Relaxed structures: Pt2GeSi

Biaxial strain was applied to Pt2GeSi in the (001) plane. Positive strain is tensile. Indices refer to the conventional cell of the ordered crystal (Pmma). On the tetragonal axes of the simpler crystal in which Si and Ge aren't told apart, (001) is of the type {001}. The atoms and the rest of the lattice relaxed, so that the only stress is the imposed one.

Pt2GeSi (Pmma), -1.5% biaxial strain in the (001) plane, relaxed in PBE (VASP):
{"group": "Pmma", "cell": {"a": 4.898, "b": 4.904, "c": 5.112}, "sites": [["Ge", "2e", 0.25, 0, 0.6662], ["Pt", "2e", 0.25, 0, 0.1733], ["Pt", "2f", 0.25, 0.5, 0.8213], ["Si", "2f", 0.25, 0.5, 0.3265]]}

Pt2GeSi (Pmma), +1.5% biaxial strain in the (001) plane, relaxed in PBE (VASP):
{"group": "Pmma", "cell": {"a": 5.047, "b": 5.053, "c": 5.0}, "sites": [["Ge", "2e", 0.25, 0, 0.6686], ["Pt", "2e", 0.25, 0, 0.1729], ["Pt", "2f", 0.25, 0.5, 0.8222], ["Si", "2f", 0.25, 0.5, 0.3255]]}

Pt2GeSi (Pmma), +3% biaxial strain in the (001) plane, relaxed in PBE (VASP):
{"group": "Pmma", "cell": {"a": 5.122, "b": 5.128, "c": 4.961}, "sites": [["Ge", "2e", 0.25, 0, 0.6694], ["Pt", "2e", 0.25, 0, 0.1727], ["Pt", "2f", 0.25, 0.5, 0.8228], ["Si", "2f", 0.25, 0.5, 0.3252]]}

Pt2GeSi (Pmma), +3% biaxial strain in the (001) plane, other dimensions held, relaxed in PBE (VASP):
{"group": "Pmma", "cell": {"a": 5.122, "b": 5.128, "c": 5.05}, "sites": [["Ge", "2e", 0.25, 0, 0.6719], ["Pt", "2e", 0.25, 0, 0.1764], ["Pt", "2f", 0.25, 0.5, 0.8189], ["Si", "2f", 0.25, 0.5, 0.3225]]}
